Crystal record: Sc2Cu5NiGe (Cm)

Sc2Cu5NiGe was derived from Sc2Ni6Ge (C2/m) by replacing 83.3% of the Ni by Cu in an ordered pattern.

r2SCAN: meta-GGA DFT (VASP), gave the structure
SevenNet-0: machine-learned potential, relaxed for itself

Computing times, on virtual CPUs of a shared Intel Xeon server
Method | k-points | One run
r2SCAN (VASP) | 8×8×6 | not given
r2SCAN (GPAW) | 8×8×6 | 8.9 min on 8 CPUs
SevenNet-0 | n/a | under 1 s on 1 CPU
One run is the wall time to compute the 9-atom cell from scratch, at fixed geometry with those k-points, plus any analysis of its bands, orbitals and charges, which differs between methods.

The properties listed below are for a state with no moment on Ni. The density of states is a broadened average over interpolated bands, and can be 20% or more from the value at the Fermi level itself.

The crystal is monoclinic (Cm). Its primitive cell in extended XYZ format, in Å:
9
Lattice="4.2948 -2.5825 0.0868 4.2948 2.5825 0.0868 -1.1344 0 5.7079" pbc="T T T"
Sc 2.764 0 0.934
Sc 4.681 0 5.072
Cu 0.443 0 3.986
Cu 4.882 -1.203 2.148
Cu 2.578 1.222 3.707
Cu 2.578 -1.222 3.707
Cu 4.882 1.203 2.148
Ni 7.016 0 1.826
Ge 7.451 0 5.88

Formation energy (eV/atom): r2SCAN gives −0.289, SevenNet-0 gives −0.311
Volume per atom (Å³): r2SCAN gives 14.12, SevenNet-0 gives 14.39
Bulk modulus (GPa): SevenNet-0 gives 109
Density of states within 0.4 eV of E_F (states/eV per atom): r2SCAN gives 0.45

It has no band gap in r2SCAN.

At 0 K, SevenNet-0 finds no imaginary vibration in a supercell of 72 atoms. Its r2SCAN energy of mixing from Sc2Ni6Ge and Sc2Cu6Ge in the C2/m structure is −13 meV/atom.